Relaxed structures: CsGaCdCl6

In CsGaCdCl6, every Ga atom was replaced by Y or In. Each began in the structure of CsGaCdCl6, and the atoms and the lattice relaxed within its symmetry.

CsGaCdCl6 (P312), relaxed in r2SCAN (VASP):
{"group": "P312", "cell": {"a": 6.538, "c": 7.799}, "sites": [["Cd", "1f", "2/3", "1/3", 0.5], ["Cl", "6l", 0.3042, 0.0184, 0.6792], ["Cs", "1c", "1/3", "2/3", 0], ["Ga", "1b", 0, 0, 0.5]]}

CsGaCdCl6 (P312), relaxed in PBEsol+D3(BJ) (GPAW):
{"group": "P312", "cell": {"a": 6.439, "c": 7.521}, "sites": [["Cd", "1f", "2/3", "1/3", 0.5], ["Cl", "6l", 0.3073, 0.0199, 0.6862], ["Cs", "1c", "1/3", "2/3", 0], ["Ga", "1b", 0, 0, 0.5]]}

CsGaCdCl6 (P312), relaxed in MS1 (VASP):
{"group": "P312", "cell": {"a": 6.624, "c": 7.784}, "sites": [["Cd", "1f", "2/3", "1/3", 0.5], ["Cl", "6l", 0.3037, 0.0231, 0.6803], ["Cs", "1c", "1/3", "2/3", 0], ["Ga", "1b", 0, 0, 0.5]]}

CsGaCdCl6 (P312), relaxed in LDA (SIESTA):
{"group": "P312", "cell": {"a": 6.298, "c": 7.533}, "sites": [["Cd", "1f", "2/3", "1/3", 0.5], ["Cl", "6l", 0.3078, 0.0117, 0.6853], ["Cs", "1c", "1/3", "2/3", 0], ["Ga", "1b", 0, 0, 0.5]]}

CsYCdCl6 (P312), relaxed in r2SCAN (VASP):
{"group": "P312", "cell": {"a": 6.893, "c": 7.719}, "sites": [["Cd", "1f", "2/3", "1/3", 0.5], ["Cl", "6l", 0.3333, 0.0423, 0.6972], ["Cs", "1c", "1/3", "2/3", 0], ["Y", "1b", 0, 0, 0.5]]}

CsYCdCl6 (P312), relaxed in MS1 (VASP):
{"group": "P312", "cell": {"a": 6.976, "c": 7.738}, "sites": [["Cd", "1f", "2/3", "1/3", 0.5], ["Cl", "6l", 0.3323, 0.0458, 0.6974], ["Cs", "1c", "1/3", "2/3", 0], ["Y", "1b", 0, 0, 0.5]]}

CsInCdCl6 (P312), relaxed in PBEsol+D3(BJ) (GPAW):
{"group": "P312", "cell": {"a": 6.615, "c": 7.483}, "sites": [["Cd", "1f", "2/3", "1/3", 0.5], ["Cl", "6l", 0.3236, 0.0332, 0.697], ["Cs", "1c", "1/3", "2/3", 0], ["In", "1b", 0, 0, 0.5]]}

CsInCdCl6 (P312), relaxed in MS1 (VASP):
{"group": "P312", "cell": {"a": 6.794, "c": 7.824}, "sites": [["Cd", "1f", "2/3", "1/3", 0.5], ["Cl", "6l", 0.3206, 0.0341, 0.6891], ["Cs", "1c", "1/3", "2/3", 0], ["In", "1b", 0, 0, 0.5]]}

CsInCdCl6 (P312), relaxed in HSE06 (VASP):
{"group": "P312", "cell": {"a": 6.777, "c": 7.78}, "sites": [["Cd", "1f", "2/3", "1/3", 0.5], ["Cl", "6l", 0.3205, 0.0345, 0.6891], ["Cs", "1c", "1/3", "2/3", 0], ["In", "1b", 0, 0, 0.5]]}

CsInCdCl6 (P312), relaxed in LDA (SIESTA):
{"group": "P312", "cell": {"a": 6.516, "c": 7.397}, "sites": [["Cd", "1f", "2/3", "1/3", 0.5], ["Cl", "6l", 0.3263, 0.0334, 0.7013], ["Cs", "1c", "1/3", "2/3", 0], ["In", "1b", 0, 0, 0.5]]}

CsInCdCl6 (P312), held on the lattice of CsGaCdCl6, relaxed in r2SCAN (VASP):
{"group": "P312", "cell": {"a": 6.538, "c": 7.799}, "sites": [["Cd", "1f", "2/3", "1/3", 0.5], ["Cl", "6l", 0.3223, 0.0231, 0.6907], ["Cs", "1c", "1/3", "2/3", 0], ["In", "1b", 0, 0, 0.5]]}

CsInCdCl6 (P312), held on the lattice of CsGaCdCl6, relaxed in PBEsol (VASP):
{"group": "P312", "cell": {"a": 6.511, "c": 7.657}, "sites": [["Cd", "1f", "2/3", "1/3", 0.5], ["Cl", "6l", 0.3234, 0.0256, 0.6939], ["Cs", "1c", "1/3", "2/3", 0], ["In", "1b", 0, 0, 0.5]]}

CsInCdCl6 (P312), held on the lattice of CsGaCdCl6, relaxed in MS1 (VASP):
{"group": "P312", "cell": {"a": 6.623, "c": 7.785}, "sites": [["Cd", "1f", "2/3", "1/3", 0.5], ["Cl", "6l", 0.3215, 0.0281, 0.6917], ["Cs", "1c", "1/3", "2/3", 0], ["In", "1b", 0, 0, 0.5]]}

CsInCdCl6 (P312), held on the lattice of CsGaCdCl6, relaxed in HSE06 (VASP):
{"group": "P312", "cell": {"a": 6.597, "c": 7.761}, "sites": [["Cd", "1f", "2/3", "1/3", 0.5], ["Cl", "6l", 0.3214, 0.0277, 0.6913], ["Cs", "1c", "1/3", "2/3", 0], ["In", "1b", 0, 0, 0.5]]}
